Relaxed structures: ScIn7N8

A uniaxial stress strained ScIn7N8 along [001]. Positive strain is tensile. Indices refer to the conventional cell of the ordered crystal (C2/m). On the cubic axes of the simpler crystal in which Sc and In aren't told apart, [001] is of the type <211>. The atoms and the rest of the lattice relaxed, so that the only stress is the imposed one.

ScIn7N8 (C2/m), -1% uniaxial strain along [001], relaxed in PBE (VASP):
{"group": "C2/m", "cell": {"a": 21.736, "b": 3.329, "c": 5.681, "beta": 94.92}, "sites": [["In", "2d", 0, 0.5, 0.5], ["In", "4i", 0.1232, 0, 0.3729], ["In", "4i", 0.1247, 0.5, 0.8745], ["In", "4i", 0.2499, 0, 0.749], ["N", "4i", 0.0596, 0.5, 0.1788], ["N", "4i", 0.0617, 0, 0.6889], ["N", "4i", 0.1868, 0.5, 0.5618], ["N", "4i", 0.1871, 0, 0.0628], ["Sc", "2a", 0, 0, 0]]}

ScIn7N8 (C2/m), -2% uniaxial strain along [001], relaxed in PBE (VASP):
{"group": "C2/m", "cell": {"a": 21.772, "b": 3.34, "c": 5.624, "beta": 94.7}, "sites": [["In", "2d", 0, 0.5, 0.5], ["In", "4i", 0.1233, 0, 0.3734], ["In", "4i", 0.1247, 0.5, 0.8749], ["In", "4i", 0.2499, 0, 0.749], ["N", "4i", 0.0595, 0.5, 0.1792], ["N", "4i", 0.0617, 0, 0.6894], ["N", "4i", 0.1869, 0.5, 0.5619], ["N", "4i", 0.187, 0, 0.0629], ["Sc", "2a", 0, 0, 0]]}

ScIn7N8 (C2/m), -3% uniaxial strain along [001], relaxed in PBE (VASP):
{"group": "C2/m", "cell": {"a": 21.811, "b": 3.351, "c": 5.566, "beta": 94.52}, "sites": [["In", "2d", 0, 0.5, 0.5], ["In", "4i", 0.1233, 0, 0.3738], ["In", "4i", 0.1247, 0.5, 0.8753], ["In", "4i", 0.2499, 0, 0.749], ["N", "4i", 0.0595, 0.5, 0.1796], ["N", "4i", 0.0618, 0, 0.6898], ["N", "4i", 0.1869, 0.5, 0.5621], ["N", "4i", 0.187, 0, 0.0631], ["Sc", "2a", 0, 0, 0]]}

ScIn7N8 (C2/m), -3% uniaxial strain along [001], other dimensions held, relaxed in PBE (VASP):
{"group": "C2/m", "cell": {"a": 21.698, "b": 3.318, "c": 5.566, "beta": 95.03}, "sites": [["In", "2d", 0, 0.5, 0.5], ["In", "4i", 0.1233, 0, 0.3732], ["In", "4i", 0.1247, 0.5, 0.8748], ["In", "4i", 0.2499, 0, 0.749], ["N", "4i", 0.0596, 0.5, 0.1796], ["N", "4i", 0.0618, 0, 0.6898], ["N", "4i", 0.1869, 0.5, 0.5616], ["N", "4i", 0.1871, 0, 0.0627], ["Sc", "2a", 0, 0, 0]]}
